In2LuAlSe6 (R3)

This crystal was built from Y2ScAlS6 (R3) by replacing Sc by Lu, then replacing Y by In, then replacing S by Se.

Method
We optimised the atoms and lattice with plane-wave r2SCAN in our DFT code, keeping the symmetry. We then ran the hybrid HSE06 (our DFT code) on the result. For comparison we relaxed it with PBEsol (our DFT code) and the machine-learned potential MACE-MPA-0+D3(BJ).

Computing times, on virtual CPUs of a shared AMD EPYC server
Method | k-points | One run
r2SCAN (our DFT code) | 5×5×5 | 94 s on 1 CPU
PBEsol (our DFT code) | 5×5×5 | 56 s on 1 CPU
r2SCAN+SOC (our DFT code) | 5×5×5 | 2 min on 2 CPUs
HSE06 (our DFT code) | 3×3×3 | 61 s on 2 CPUs
DD-PBE0 (VASP) | 3×3×3 | not given
MACE-MPA-0+D3(BJ) | n/a | under 1 s on 1 CPU
One run is the wall time to compute the 10-atom cell from scratch, at fixed geometry with those k-points, plus any analysis of its bands, orbitals and charges, which differs between methods. One run of DD-PBE0 (VASP) leaves out the run for its permittivity.

Structure
The crystal is trigonal, R3 (No. 146, hexagonal axes), with a = 6.813 Å, c = 18.451 Å. Its sites are Al 3a (0, 0, 0.7014); Se 9b (0.3307, 0.0273, 0.1084), 9b (0.3285, 0.3709, 0.2804); Lu 3a (0, 0, 0.2060); In 3a (0, 0, 0.0070), 3a (0, 0, 0.5007). Lu has 6 Se at 2.76 to 2.82 Å; Al has 6 Se at 2.57 to 2.58 Å; In has 6 Se at 2.68 to 2.89 Å.

Properties
Property | r2SCAN | HSE06 | PBEsol | MACE-MPA-0+D3(BJ)
Band gap (eV) | 1.19 | 1.47 | 0.79 | n/a
Formation energy (eV/atom) | −1.044 | n/a | −0.851 | −0.888
Volume per atom (Å³) | 24.72 | n/a | 24.29 | 24.12
Bulk modulus (GPa) | n/a | n/a | 68 | 64
Harmonic-mean electron mass (m_e) | 0.140 | n/a | 0.109 | n/a
Harmonic-mean hole mass (m_e) | 0.78 | n/a | 0.74 | n/a
Shear modulus (GPa) | n/a | n/a | 26 | 21
Debye temperature from elasticity (K) | n/a | n/a | 236 | 214

In r2SCAN the gap is nearly direct; the valence edge is mainly Se p; the conduction edge is mainly In s and Se p.

Stability
At 0 K, r2SCAN finds no imaginary vibration at the zone centre.